Relaxed structures from a DFT study of Co on W's site in WSe2 (P63/mmc)

They can include metastable forms and reference structures, such as a clean host or a free molecule. Learned potentials proposed many of the starting structures, and made any amorphous part.

A periodic cell (CoSe76W37, charge -1, atomic moments summing to 3.7 μB), relaxed in r2SCAN+rVV10:
114
Lattice="-11.5501 -8.5737 0 -13.2001 5.7158 0 -6.6001 0 -13.1509" pbc="T T T"
Se -16.525 -7.623 -11.462
Se -24.738 -4.771 -11.522
Se -21.439 -4.762 -11.522
Se -18.156 -4.768 -11.47
Se -14.865 -4.772 -11.518
Se -26.386 -1.924 -11.54
Se -23.096 -1.906 -11.524
Se -19.798 -1.881 -11.537
Se -16.501 -1.886 -11.539
Se -13.204 -1.912 -11.522
Se -9.914 -1.913 -11.542
Se -24.754 0.946 -11.523
Se -11.549 0.937 -11.542
Se -21.455 0.955 -11.526
Se -18.146 0.958 -11.523
Se -14.842 0.953 -11.526
Se -19.797 3.801 -11.529
Se -16.479 3.8 -11.543
Se -8.2 0.968 -11.446
Co -18.176 -6.78 -9.864
W -14.798 -6.683 -9.864
W -26.394 -3.82 -9.863
W -23.091 -3.812 -9.862
W -19.822 -3.756 -9.861
W -16.487 -3.758 -9.861
W -13.205 -3.82 -9.862
W -24.751 -0.963 -9.862
W -11.55 -0.957 -9.862
W -8.269 -1.014 -9.864
W -21.447 -0.943 -9.862
W -18.146 -0.947 -9.862
W -14.854 -0.948 -9.863
W -23.108 1.908 -9.862
W -19.801 1.905 -9.863
W -16.487 1.911 -9.863
W -13.186 1.893 -9.862
W -9.948 1.906 -9.861
W -18.121 4.7 -9.864
Se -16.531 -7.621 -8.269
Se -8.2 0.97 -8.281
Se -21.44 -4.762 -8.2
Se -18.155 -4.763 -8.248
Se -14.865 -4.773 -8.207
Se -11.554 -4.77 -8.201
Se -26.387 -1.924 -8.185
Se -23.095 -1.906 -8.2
Se -19.798 -1.88 -8.186
Se -16.5 -1.885 -8.185
Se -13.204 -1.912 -8.203
Se -9.912 -1.911 -8.184
Se -11.551 0.937 -8.183
Se -21.454 0.956 -8.199
Se -18.145 0.959 -8.203
Se -14.842 0.953 -8.199
Se -19.796 3.802 -8.198
Se -16.479 3.8 -8.183
Se -13.189 3.803 -8.202
Se -18.149 -6.667 -4.953
Se -14.851 -6.669 -4.953
Se -11.55 -6.667 -4.951
Se -23.1 -3.81 -4.951
Se -19.799 -3.811 -4.954
Se -16.501 -3.811 -4.954
Se -13.201 -3.811 -4.951
Se -9.9 -3.81 -4.95
Se -21.451 -0.953 -4.95
Se -18.15 -0.952 -4.951
Se -14.849 -0.953 -4.95
Se -11.55 -0.953 -4.95
Se -8.25 -0.951 -4.953
Se -4.949 -0.95 -4.953
Se -19.801 1.905 -4.951
Se -16.5 1.906 -4.951
Se -13.2 1.907 -4.95
Se -9.898 1.905 -4.953
Se -14.849 4.764 -4.95
W -13.199 -7.62 -3.287
W -21.449 -4.762 -3.288
W -18.149 -4.762 -3.288
W -14.85 -4.763 -3.287
W -11.55 -4.762 -3.286
W -8.251 -4.763 -3.286
W -23.1 -1.905 -3.286
W -19.801 -1.905 -3.287
W -16.5 -1.906 -3.288
W -13.2 -1.906 -3.286
W -9.899 -1.905 -3.287
W -6.6 -1.904 -3.289
W -18.15 0.953 -3.287
W -14.849 0.953 -3.287
W -11.549 0.953 -3.288
W -8.248 0.954 -3.288
W -4.949 0.954 -3.287
W -16.5 3.812 -3.287
W -13.199 3.812 -3.285
Se -14.848 -6.668 -1.622
Se -11.55 -6.667 -1.621
Se -23.099 -3.809 -1.621
Se -19.799 -3.81 -1.624
Se -16.5 -3.81 -1.623
Se -13.199 -3.811 -1.619
Se -9.901 -3.811 -1.62
Se -6.601 -3.81 -1.623
Se -21.451 -0.953 -1.62
Se -18.15 -0.952 -1.624
Se -14.85 -0.953 -1.623
Se -11.549 -0.952 -1.623
Se -8.249 -0.952 -1.624
Se -4.95 -0.953 -1.624
Se -16.5 1.906 -1.623
Se -13.199 1.905 -1.622
Se -9.899 1.906 -1.624
Se -6.599 1.907 -1.623
Se -14.85 4.766 -1.621

A periodic cell (CoSe76W37, charge +1), relaxed in r2SCAN+rVV10:
114
Lattice="-11.5501 -8.5737 0 -13.2001 5.7158 0 -6.6001 0 -13.1509" pbc="T T T"
Se -19.802 3.739 -11.564
Se -24.749 -4.763 -11.521
Se -21.431 -4.773 -11.526
Se -14.869 -4.772 -11.524
Se -18.146 -4.705 -11.488
Se -26.42 -1.917 -11.542
Se -23.118 -1.913 -11.529
Se -19.805 -1.869 -11.538
Se -16.487 -1.865 -11.543
Se -13.19 -1.908 -11.524
Se -9.897 -1.908 -11.548
Se -24.761 0.948 -11.528
Se -21.47 0.938 -11.526
Se -11.53 0.942 -11.542
Se -18.139 0.952 -11.527
Se -14.835 0.962 -11.526
Se -16.504 3.813 -11.55
Se -16.634 -7.595 -11.395
Se -8.105 0.982 -11.384
W -14.841 -6.688 -9.864
Co -18.131 -6.417 -9.863
W -26.419 -3.807 -9.863
W -23.09 -3.816 -9.864
W -19.801 -3.75 -9.864
W -13.209 -3.817 -9.863
W -16.498 -3.743 -9.863
W -8.208 -1.074 -9.863
W -24.774 -0.959 -9.863
W -21.469 -0.96 -9.863
W -18.141 -0.944 -9.863
W -14.838 -0.945 -9.863
W -11.53 -0.95 -9.863
W -23.115 1.911 -9.863
W -19.805 1.884 -9.863
W -16.487 1.922 -9.863
W -13.177 1.903 -9.863
W -9.911 1.891 -9.864
W -18.195 4.641 -9.863
Se -16.635 -7.594 -8.332
Se -8.105 0.983 -8.343
Se -21.431 -4.773 -8.201
Se -14.87 -4.772 -8.202
Se -11.561 -4.767 -8.198
Se -18.146 -4.705 -8.239
Se -26.42 -1.917 -8.185
Se -23.118 -1.913 -8.198
Se -19.806 -1.87 -8.188
Se -16.488 -1.865 -8.183
Se -13.19 -1.908 -8.202
Se -9.897 -1.908 -8.178
Se -21.47 0.938 -8.2
Se -11.53 0.942 -8.185
Se -18.138 0.952 -8.2
Se -14.835 0.962 -8.2
Se -19.802 3.739 -8.163
Se -16.504 3.813 -8.177
Se -13.199 3.811 -8.206
Se -14.852 -6.671 -4.953
Se -11.549 -6.669 -4.955
Se -23.098 -3.814 -4.952
Se -13.201 -3.812 -4.952
Se -9.897 -3.812 -4.952
Se -21.448 -0.954 -4.951
Se -14.85 -0.954 -4.951
Se -11.549 -0.953 -4.952
Se -4.949 -0.951 -4.95
Se -8.248 -0.95 -4.952
Se -16.5 1.904 -4.95
Se -13.198 1.904 -4.951
Se -9.894 1.903 -4.953
Se -14.848 4.761 -4.951
Se -18.148 -6.669 -4.947
Se -19.796 -3.811 -4.949
Se -16.5 -3.812 -4.949
Se -18.149 -0.954 -4.948
Se -19.8 1.902 -4.949
W -13.199 -7.622 -3.291
W -21.448 -4.765 -3.288
W -18.148 -4.765 -3.284
W -14.849 -4.767 -3.287
W -11.549 -4.764 -3.291
W -8.25 -4.766 -3.285
W -23.1 -1.906 -3.291
W -19.8 -1.906 -3.285
W -16.499 -1.906 -3.286
W -13.199 -1.907 -3.289
W -9.898 -1.906 -3.29
W -6.599 -1.907 -3.288
W -18.149 0.952 -3.286
W -14.849 0.951 -3.289
W -11.547 0.952 -3.289
W -8.247 0.953 -3.284
W -4.949 0.952 -3.284
W -16.499 3.81 -3.287
W -13.199 3.809 -3.287
Se -14.844 -6.672 -1.622
Se -11.549 -6.669 -1.629
Se -23.099 -3.809 -1.625
Se -19.8 -3.811 -1.623
Se -16.497 -3.812 -1.623
Se -13.197 -3.811 -1.626
Se -9.901 -3.81 -1.625
Se -6.6 -3.812 -1.623
Se -21.453 -0.956 -1.622
Se -18.149 -0.954 -1.622
Se -14.848 -0.953 -1.624
Se -11.548 -0.954 -1.627
Se -8.249 -0.954 -1.624
Se -4.949 -0.955 -1.623
Se -16.498 1.904 -1.624
Se -13.198 1.902 -1.626
Se -9.899 1.905 -1.624
Se -6.598 1.905 -1.62
Se -14.848 4.766 -1.624

A periodic cell (CoSe76W37, charge -3, atomic moments summing to 3.7 μB), relaxed in r2SCAN+rVV10:
114
Lattice="-11.5501 -8.5737 0 -13.2001 5.7158 0 -6.6001 0 -13.1509" pbc="T T T"
Se -26.369 -1.919 -11.551
Se -16.5 -1.868 -11.556
Se -16.497 -7.588 -11.471
Se -24.733 -4.763 -11.524
Se -21.424 -4.773 -11.517
Se -18.119 -4.764 -11.475
Se -14.847 -4.762 -11.515
Se -23.079 -1.906 -11.523
Se -19.786 -1.887 -11.537
Se -13.212 -1.907 -11.525
Se -9.928 -1.923 -11.537
Se -24.75 0.943 -11.527
Se -11.574 0.941 -11.538
Se -8.294 0.926 -11.518
Se -21.447 0.964 -11.526
Se -18.148 0.975 -11.521
Se -14.852 0.962 -11.528
Se -19.8 3.837 -11.516
Se -16.483 3.822 -11.537
Co -18.281 -6.728 -9.864
W -14.75 -6.666 -9.863
W -26.384 -3.805 -9.863
W -23.079 -3.815 -9.863
W -19.802 -3.763 -9.864
W -13.197 -3.814 -9.863
W -16.447 -3.717 -9.864
W -24.741 -0.971 -9.863
W -11.564 -0.958 -9.863
W -8.299 -0.992 -9.863
W -21.429 -0.939 -9.864
W -18.138 -0.939 -9.864
W -14.871 -0.94 -9.863
W -23.111 1.902 -9.863
W -19.803 1.926 -9.863
W -16.487 1.926 -9.863
W -13.203 1.9 -9.863
W -9.954 1.885 -9.863
W -18.116 4.74 -9.862
Se -16.494 -7.59 -8.251
Se -18.119 -4.768 -8.255
Se -21.423 -4.773 -8.21
Se -14.847 -4.761 -8.211
Se -11.55 -4.773 -8.199
Se -26.368 -1.919 -8.175
Se -23.079 -1.906 -8.204
Se -19.786 -1.888 -8.191
Se -16.501 -1.869 -8.171
Se -13.212 -1.907 -8.201
Se -9.928 -1.923 -8.189
Se -11.574 0.941 -8.188
Se -8.293 0.927 -8.208
Se -21.447 0.963 -8.2
Se -18.148 0.974 -8.206
Se -14.852 0.961 -8.198
Se -19.8 3.837 -8.209
Se -16.482 3.821 -8.189
Se -13.183 3.811 -8.203
Se -18.149 -6.668 -4.961
Se -14.849 -6.668 -4.958
Se -11.549 -6.667 -4.95
Se -23.1 -3.809 -4.952
Se -19.799 -3.81 -4.959
Se -16.5 -3.812 -4.96
Se -13.198 -3.811 -4.954
Se -9.9 -3.812 -4.951
Se -21.452 -0.953 -4.951
Se -18.151 -0.953 -4.954
Se -14.848 -0.954 -4.952
Se -11.549 -0.954 -4.953
Se -8.25 -0.951 -4.958
Se -4.949 -0.949 -4.96
Se -19.801 1.906 -4.954
Se -16.5 1.907 -4.954
Se -13.199 1.908 -4.952
Se -9.899 1.907 -4.958
Se -14.849 4.766 -4.953
W -13.201 -7.619 -3.285
W -21.45 -4.761 -3.287
W -18.15 -4.762 -3.292
W -14.848 -4.763 -3.288
W -11.55 -4.763 -3.283
W -8.249 -4.763 -3.286
W -23.1 -1.905 -3.283
W -19.801 -1.906 -3.287
W -16.5 -1.908 -3.29
W -13.197 -1.908 -3.286
W -9.898 -1.906 -3.287
W -6.599 -1.903 -3.289
W -18.15 0.953 -3.288
W -14.849 0.954 -3.288
W -11.549 0.953 -3.289
W -8.25 0.953 -3.292
W -4.948 0.953 -3.291
W -16.5 3.813 -3.288
W -13.199 3.813 -3.286
Se -14.85 -6.668 -1.619
Se -11.551 -6.668 -1.614
Se -23.099 -3.808 -1.616
Se -19.799 -3.811 -1.622
Se -16.5 -3.813 -1.623
Se -13.199 -3.813 -1.615
Se -9.9 -3.81 -1.616
Se -6.599 -3.808 -1.62
Se -21.451 -0.954 -1.616
Se -18.149 -0.953 -1.623
Se -14.851 -0.954 -1.623
Se -11.549 -0.952 -1.621
Se -8.248 -0.951 -1.624
Se -4.95 -0.951 -1.623
Se -16.5 1.907 -1.623
Se -13.199 1.906 -1.621
Se -9.899 1.906 -1.624
Se -6.599 1.906 -1.626
Se -14.851 4.766 -1.618

A periodic cell (CoSe76W37, charge -2, atomic moments summing to 4.5 μB), relaxed in r2SCAN+rVV10:
114
Lattice="-11.5501 -8.5737 0 -13.2001 5.7158 0 -6.6001 0 -13.1509" pbc="T T T"
Se -16.495 -7.624 -11.49
Se -24.738 -4.769 -11.525
Se -21.436 -4.77 -11.519
Se -18.151 -4.751 -11.497
Se -14.863 -4.772 -11.518
Se -26.38 -1.918 -11.536
Se -23.088 -1.906 -11.526
Se -19.798 -1.879 -11.537
Se -16.503 -1.883 -11.538
Se -13.211 -1.913 -11.524
Se -9.921 -1.916 -11.536
Se -24.757 0.945 -11.526
Se -11.566 0.939 -11.537
Se -8.253 0.95 -11.49
Se -21.454 0.963 -11.526
Se -18.15 0.968 -11.525
Se -14.849 0.953 -11.529
Se -19.801 3.826 -11.517
Se -16.48 3.804 -11.537
Co -18.145 -6.667 -9.863
W -14.8 -6.683 -9.863
W -26.388 -3.817 -9.863
W -23.089 -3.813 -9.864
W -19.813 -3.759 -9.865
W -16.488 -3.76 -9.865
W -13.207 -3.819 -9.863
W -24.742 -0.964 -9.863
W -11.561 -0.959 -9.863
W -8.287 -0.99 -9.863
W -21.444 -0.94 -9.864
W -18.149 -0.938 -9.864
W -14.858 -0.946 -9.863
W -23.114 1.904 -9.863
W -19.803 1.916 -9.863
W -16.489 1.91 -9.863
W -13.201 1.895 -9.863
W -9.949 1.893 -9.863
W -18.114 4.727 -9.862
Se -16.491 -7.626 -8.232
Se -21.435 -4.769 -8.209
Se -18.151 -4.757 -8.238
Se -14.864 -4.771 -8.21
Se -11.557 -4.772 -8.201
Se -26.379 -1.918 -8.19
Se -23.088 -1.907 -8.201
Se -19.797 -1.881 -8.191
Se -16.504 -1.884 -8.19
Se -13.212 -1.913 -8.202
Se -9.922 -1.916 -8.19
Se -11.566 0.939 -8.189
Se -8.254 0.95 -8.235
Se -21.454 0.963 -8.201
Se -18.15 0.967 -8.202
Se -14.85 0.953 -8.197
Se -19.801 3.826 -8.208
Se -16.479 3.804 -8.189
Se -13.187 3.805 -8.202
Se -18.149 -6.669 -4.957
Se -14.85 -6.669 -4.955
Se -23.1 -3.809 -4.951
Se -19.8 -3.811 -4.956
Se -16.5 -3.812 -4.956
Se -13.2 -3.812 -4.952
Se -9.9 -3.811 -4.951
Se -21.451 -0.953 -4.951
Se -18.151 -0.953 -4.953
Se -14.849 -0.953 -4.952
Se -11.55 -0.953 -4.952
Se -8.25 -0.951 -4.956
Se -4.949 -0.951 -4.955
Se -19.801 1.905 -4.953
Se -16.5 1.906 -4.952
Se -13.2 1.907 -4.952
Se -9.898 1.906 -4.956
Se -14.849 4.765 -4.951
Se -11.55 -6.668 -4.95
W -13.2 -7.62 -3.286
W -21.45 -4.762 -3.288
W -18.149 -4.763 -3.291
W -14.85 -4.764 -3.288
W -11.55 -4.763 -3.285
W -8.25 -4.763 -3.287
W -23.1 -1.905 -3.285
W -19.801 -1.905 -3.288
W -16.5 -1.907 -3.289
W -13.199 -1.907 -3.286
W -9.898 -1.905 -3.288
W -6.599 -1.904 -3.289
W -18.15 0.953 -3.288
W -14.849 0.953 -3.288
W -11.548 0.954 -3.289
W -8.249 0.953 -3.291
W -4.948 0.954 -3.289
W -16.499 3.813 -3.288
W -13.199 3.812 -3.286
Se -14.849 -6.669 -1.62
Se -11.55 -6.668 -1.618
Se -23.1 -3.809 -1.619
Se -19.799 -3.811 -1.624
Se -16.5 -3.812 -1.624
Se -13.2 -3.812 -1.619
Se -9.9 -3.811 -1.62
Se -6.6 -3.81 -1.623
Se -21.451 -0.953 -1.619
Se -18.15 -0.953 -1.624
Se -14.85 -0.953 -1.624
Se -11.549 -0.952 -1.624
Se -8.249 -0.951 -1.625
Se -4.95 -0.951 -1.624
Se -16.5 1.906 -1.624
Se -13.199 1.906 -1.623
Se -9.899 1.906 -1.625
Se -6.6 1.906 -1.626
Se -14.85 4.766 -1.62

A periodic cell (CoSe76W37, atomic moments summing to 2.7 μB), relaxed in r2SCAN+rVV10:
114
Lattice="-11.5501 -8.5737 0 -13.2001 5.7158 0 -6.6001 0 -13.1509" pbc="T T T"
Se -16.487 -7.614 -11.477
Se -24.737 -4.77 -11.524
Se -21.441 -4.757 -11.523
Se -14.844 -4.762 -11.523
Se -26.37 -1.921 -11.542
Se -23.086 -1.904 -11.523
Se -19.786 -1.906 -11.53
Se -16.5 -1.911 -11.533
Se -13.202 -1.91 -11.522
Se -9.915 -1.917 -11.541
Se -24.742 0.949 -11.524
Se -14.846 0.947 -11.525
Se -11.561 0.938 -11.544
Se -21.441 0.954 -11.527
Se -18.146 0.952 -11.521
Se -8.233 0.968 -11.465
Se -19.794 3.827 -11.521
Se -16.473 3.798 -11.54
Se -18.144 -4.846 -11.434
Co -18.142 -6.935 -9.885
W -14.775 -6.663 -9.862
W -26.388 -3.818 -9.863
W -23.09 -3.811 -9.859
W -13.193 -3.816 -9.86
W -24.739 -0.958 -9.861
W -18.142 -0.96 -9.858
W -14.855 -0.954 -9.86
W -11.549 -0.956 -9.863
W -8.292 -0.968 -9.869
W -21.434 -0.947 -9.86
W -23.093 1.904 -9.863
W -19.796 1.912 -9.864
W -16.492 1.907 -9.862
W -13.192 1.896 -9.862
W -9.96 1.914 -9.862
W -18.098 4.748 -9.869
W -19.823 -3.784 -9.849
W -16.465 -3.785 -9.85
Se -16.5 -7.605 -8.264
Se -8.219 0.978 -8.278
Se -21.447 -4.761 -8.19
Se -18.144 -4.803 -8.241
Se -14.837 -4.767 -8.192
Se -11.539 -4.766 -8.198
Se -26.371 -1.922 -8.182
Se -23.087 -1.902 -8.198
Se -19.789 -1.895 -8.183
Se -16.496 -1.9 -8.181
Se -13.2 -1.908 -8.2
Se -9.909 -1.912 -8.188
Se -14.845 0.95 -8.198
Se -11.56 0.937 -8.18
Se -21.439 0.958 -8.197
Se -18.147 0.958 -8.202
Se -19.795 3.832 -8.214
Se -16.478 3.803 -8.188
Se -13.189 3.804 -8.199
Se -14.851 -6.669 -4.951
Se -11.55 -6.668 -4.951
Se -19.799 -3.811 -4.952
Se -16.501 -3.812 -4.952
Se -13.2 -3.81 -4.95
Se -18.15 -0.952 -4.95
Se -8.251 -0.95 -4.952
Se -4.949 -0.951 -4.952
Se -19.801 1.906 -4.951
Se -9.898 1.905 -4.951
Se -18.15 -6.668 -4.95
Se -23.1 -3.81 -4.949
Se -9.9 -3.81 -4.95
Se -21.45 -0.952 -4.95
Se -14.849 -0.953 -4.949
Se -11.55 -0.953 -4.949
Se -16.5 1.906 -4.95
Se -13.2 1.907 -4.949
Se -14.85 4.763 -4.949
W -13.199 -7.62 -3.287
W -21.449 -4.762 -3.287
W -18.149 -4.763 -3.287
W -14.85 -4.762 -3.287
W -11.55 -4.763 -3.287
W -8.25 -4.763 -3.286
W -23.1 -1.904 -3.287
W -19.8 -1.905 -3.287
W -16.5 -1.906 -3.287
W -13.2 -1.906 -3.285
W -9.899 -1.906 -3.286
W -6.6 -1.904 -3.288
W -18.15 0.954 -3.287
W -14.85 0.953 -3.286
W -11.55 0.954 -3.286
W -8.249 0.953 -3.286
W -4.95 0.953 -3.286
W -16.5 3.812 -3.286
W -13.2 3.812 -3.285
Se -14.848 -6.668 -1.623
Se -11.55 -6.667 -1.623
Se -23.099 -3.808 -1.621
Se -19.8 -3.81 -1.624
Se -16.499 -3.81 -1.623
Se -13.198 -3.812 -1.621
Se -9.901 -3.812 -1.621
Se -6.6 -3.809 -1.624
Se -21.45 -0.953 -1.622
Se -18.15 -0.952 -1.624
Se -14.85 -0.953 -1.623
Se -11.549 -0.952 -1.623
Se -8.25 -0.953 -1.623
Se -4.95 -0.953 -1.624
Se -16.5 1.906 -1.623
Se -13.2 1.906 -1.622
Se -9.9 1.906 -1.623
Se -6.6 1.906 -1.622
Se -14.851 4.766 -1.621

A periodic cell (CoSe36W17, charge +1), relaxed in r2SCAN+rVV10:
54
Lattice="9.9001 0 0 4.95 8.5737 0 0 0 13.1509" pbc="T T T"
Se 9.868 4.096 1.44
Se 4.944 0.98 1.638
Se 3.271 3.813 1.612
Se 6.592 3.822 1.61
Se 8.222 6.781 1.583
Se 11.576 6.79 1.609
Se 4.939 6.707 1.664
Se 1.55 1.021 1.78
Se 8.368 1.08 1.807
W 11.499 4.829 3.185
W 8.216 4.869 3.208
W 3.287 1.896 3.311
W 6.57 1.929 3.317
W 4.93 4.76 3.29
W 6.61 7.602 3.344
W 13.188 7.64 3.341
W 9.889 7.651 3.287
Co 9.914 1.591 3.554
Se 9.864 3.7 4.73
Se 3.221 3.834 4.911
Se 6.625 3.851 4.932
Se 11.512 6.651 4.949
Se 1.669 0.904 5.015
Se 4.944 0.965 4.982
Se 8.238 0.956 5.013
Se 4.939 6.644 4.989
Se 8.278 6.662 4.982
Se 3.304 1.91 8.209
Se 6.602 1.909 8.209
Se 9.904 1.914 8.207
Se 4.951 4.766 8.209
Se 8.255 4.765 8.206
Se 11.55 4.766 8.208
Se 6.603 7.623 8.209
Se 9.904 7.626 8.21
Se 13.203 7.624 8.207
W 1.656 0.963 9.868
W 4.958 0.962 9.87
W 8.261 0.963 9.867
W 3.306 3.818 9.871
W 6.607 3.819 9.867
W 9.907 3.821 9.872
W 4.957 6.678 9.869
W 8.257 6.676 9.868
W 11.559 6.677 9.869
Se 3.301 1.907 11.533
Se 6.606 1.908 11.532
Se 9.903 1.91 11.53
Se 4.952 4.768 11.529
Se 8.248 4.769 11.527
Se 11.554 4.77 11.53
Se 6.601 7.627 11.529
Se 9.904 7.625 11.528
Se 13.204 7.629 11.53

A periodic cell (CoSe76W37, charge +1), relaxed in r2SCAN+rVV10:
114
Lattice="-11.5501 -8.5737 0 -13.2001 5.7158 0 -6.6001 0 -13.1509" pbc="T T T"
Se -18.16 -4.486 -11.742
Se -21.445 -4.761 -11.552
Se -14.879 -4.766 -11.558
Se -19.828 -1.803 -11.58
Se -16.488 -1.791 -11.578
Se -24.759 -4.74 -11.529
Se -26.419 -1.898 -11.526
Se -23.12 -1.881 -11.54
Se -13.211 -1.88 -11.532
Se -9.905 -1.869 -11.516
Se -24.77 0.976 -11.536
Se -21.474 0.994 -11.528
Se -18.166 1.016 -11.537
Se -14.852 1.001 -11.528
Se -11.558 0.963 -11.52
Se -16.518 3.849 -11.519
Se -19.819 3.851 -11.491
Se -16.61 -7.55 -11.378
Se -8.146 1.049 -11.357
W -19.803 -3.721 -9.963
W -16.536 -3.724 -9.987
W -14.86 -6.681 -9.853
W -26.408 -3.793 -9.852
W -23.093 -3.792 -9.876
W -13.231 -3.795 -9.879
W -24.766 -0.928 -9.866
W -21.47 -0.918 -9.875
W -18.162 -0.898 -9.897
W -14.849 -0.905 -9.87
W -11.564 -0.934 -9.85
W -23.124 1.927 -9.857
W -16.509 1.941 -9.857
W -13.2 1.94 -9.854
W -8.28 -0.956 -9.805
W -19.819 1.933 -9.85
W -9.925 1.908 -9.846
W -18.149 4.755 -9.809
Co -18.15 -6.999 -9.604
Se -18.169 -4.874 -8.44
Se -14.93 -4.733 -8.25
Se -21.408 -4.723 -8.235
Se -11.588 -4.744 -8.201
Se -26.4 -1.888 -8.184
Se -23.11 -1.886 -8.207
Se -19.8 -1.878 -8.234
Se -16.525 -1.889 -8.239
Se -13.229 -1.897 -8.198
Se -9.942 -1.91 -8.164
Se -21.477 0.967 -8.194
Se -18.161 0.972 -8.197
Se -14.858 0.981 -8.192
Se -11.573 0.966 -8.175
Se -19.815 3.797 -8.153
Se -16.482 3.811 -8.163
Se -13.188 3.841 -8.193
Se -16.488 -7.657 -8.138
Se -8.274 0.933 -8.141
Se -18.147 -6.666 -4.95
Se -14.847 -6.668 -4.952
Se -11.548 -6.664 -4.954
Se -23.098 -3.809 -4.951
Se -19.796 -3.81 -4.954
Se -16.503 -3.81 -4.957
Se -13.201 -3.809 -4.956
Se -9.899 -3.808 -4.953
Se -21.449 -0.952 -4.955
Se -18.15 -0.951 -4.953
Se -14.851 -0.95 -4.955
Se -8.247 -0.951 -4.95
Se -11.549 -0.949 -4.952
Se -19.798 1.906 -4.951
Se -4.946 -0.954 -4.948
Se -16.498 1.908 -4.95
Se -13.199 1.909 -4.949
Se -9.898 1.908 -4.949
Se -14.847 4.765 -4.949
W -13.197 -7.619 -3.289
W -21.449 -4.76 -3.287
W -18.149 -4.763 -3.286
W -14.852 -4.762 -3.292
W -11.551 -4.759 -3.288
W -8.249 -4.764 -3.29
W -23.1 -1.903 -3.29
W -19.801 -1.905 -3.289
W -16.501 -1.905 -3.29
W -13.202 -1.904 -3.292
W -9.899 -1.904 -3.289
W -6.598 -1.905 -3.286
W -18.149 0.953 -3.287
W -14.85 0.954 -3.287
W -11.549 0.955 -3.286
W -8.248 0.954 -3.286
W -4.947 0.953 -3.286
W -16.496 3.812 -3.283
W -13.198 3.814 -3.284
Se -14.845 -6.666 -1.623
Se -11.547 -6.663 -1.625
Se -23.097 -3.804 -1.62
Se -19.798 -3.807 -1.623
Se -16.498 -3.808 -1.625
Se -13.204 -3.806 -1.63
Se -9.895 -3.807 -1.627
Se -6.6 -3.811 -1.624
Se -21.45 -0.952 -1.623
Se -18.15 -0.952 -1.625
Se -14.85 -0.951 -1.627
Se -11.549 -0.952 -1.626
Se -8.248 -0.951 -1.624
Se -4.947 -0.95 -1.621
Se -16.499 1.907 -1.622
Se -13.199 1.909 -1.622
Se -9.898 1.909 -1.623
Se -6.596 1.907 -1.622
Se -14.847 4.77 -1.619

A periodic cell (CoSe36W17, charge +2, net moment 1 μB), relaxed in HSE06:
54
Lattice="9.9001 0 0 4.95 8.5737 0 0 0 13.1509" pbc="T T T"
Se 4.953 0.94 1.607
Se 3.28 3.798 1.643
Se 6.604 3.809 1.631
Se 4.952 6.657 1.62
Se 8.281 6.693 1.559
Se 11.536 6.683 1.599
Se 1.6 0.938 1.734
Se 9.867 3.801 1.717
Se 8.369 1.015 1.779
W 3.337 1.883 3.287
W 6.534 1.919 3.289
Co 10.003 1.992 3.283
W 4.95 4.757 3.285
W 11.547 4.814 3.283
W 8.18 4.879 3.285
W 6.643 7.489 3.283
W 13.189 7.539 3.28
W 9.893 7.622 3.284
Se 1.598 0.938 4.837
Se 8.37 1.015 4.79
Se 9.868 3.803 4.848
Se 3.277 3.803 4.927
Se 6.606 3.812 4.94
Se 4.949 6.657 4.946
Se 4.951 0.94 4.966
Se 8.28 6.695 5.01
Se 11.537 6.685 4.966
Se 3.296 1.901 8.212
Se 6.598 1.9 8.213
Se 9.898 1.902 8.212
Se 4.946 4.76 8.216
Se 8.249 4.76 8.212
Se 11.546 4.759 8.211
Se 6.597 7.619 8.214
Se 9.898 7.622 8.216
Se 13.198 7.62 8.212
W 1.651 0.956 9.861
W 4.953 0.958 9.861
W 8.255 0.956 9.859
W 3.301 3.812 9.859
W 6.604 3.812 9.859
W 9.903 3.813 9.858
W 4.953 6.674 9.861
W 8.253 6.671 9.859
W 11.553 6.671 9.858
Se 3.294 1.903 11.509
Se 6.6 1.903 11.508
Se 9.896 1.904 11.506
Se 4.946 4.76 11.504
Se 8.248 4.761 11.506
Se 11.545 4.761 11.506
Se 6.597 7.62 11.507
Se 9.899 7.619 11.503
Se 13.195 7.621 11.507

A periodic cell (CoSe36W17, charge +1), relaxed in HSE06 with forces of up to 0.17 eV/Å left:
54
Lattice="9.9001 0 0 4.95 8.5737 0 0 0 13.1509" pbc="T T T"
Se 8.282 6.693 1.543
Se 4.955 0.938 1.603
Se 3.268 3.795 1.647
Se 6.598 3.812 1.626
Se 4.948 6.659 1.62
Se 11.534 6.687 1.601
Se 1.605 0.933 1.739
Se 9.862 3.798 1.73
Se 8.391 1.031 1.793
W 3.342 1.869 3.285
W 6.533 1.929 3.285
Co 10.032 1.996 3.282
W 4.944 4.758 3.284
W 11.539 4.823 3.284
W 8.152 4.894 3.284
W 6.652 7.465 3.284
W 13.193 7.54 3.283
W 9.888 7.619 3.284
Se 1.606 0.932 4.832
Se 8.392 1.029 4.775
Se 9.862 3.8 4.838
Se 3.268 3.795 4.922
Se 6.598 3.812 4.943
Se 4.948 6.658 4.947
Se 4.956 0.936 4.967
Se 8.282 6.692 5.026
Se 11.536 6.686 4.966
Se 3.295 1.902 8.208
Se 6.598 1.903 8.209
Se 9.897 1.903 8.208
Se 4.945 4.759 8.212
Se 8.247 4.759 8.21
Se 11.546 4.76 8.208
Se 6.596 7.62 8.211
Se 9.899 7.622 8.214
Se 13.197 7.621 8.209
W 1.65 0.957 9.86
W 4.952 0.959 9.86
W 8.254 0.957 9.86
W 3.299 3.811 9.86
W 6.602 3.812 9.86
W 9.902 3.811 9.859
W 4.951 6.671 9.859
W 8.251 6.671 9.86
W 11.555 6.67 9.86
Se 3.295 1.903 11.511
Se 6.599 1.902 11.511
Se 9.897 1.903 11.511
Se 4.944 4.759 11.508
Se 8.248 4.759 11.508
Se 11.546 4.759 11.511
Se 6.596 7.62 11.509
Se 9.9 7.62 11.505
Se 13.198 7.62 11.511
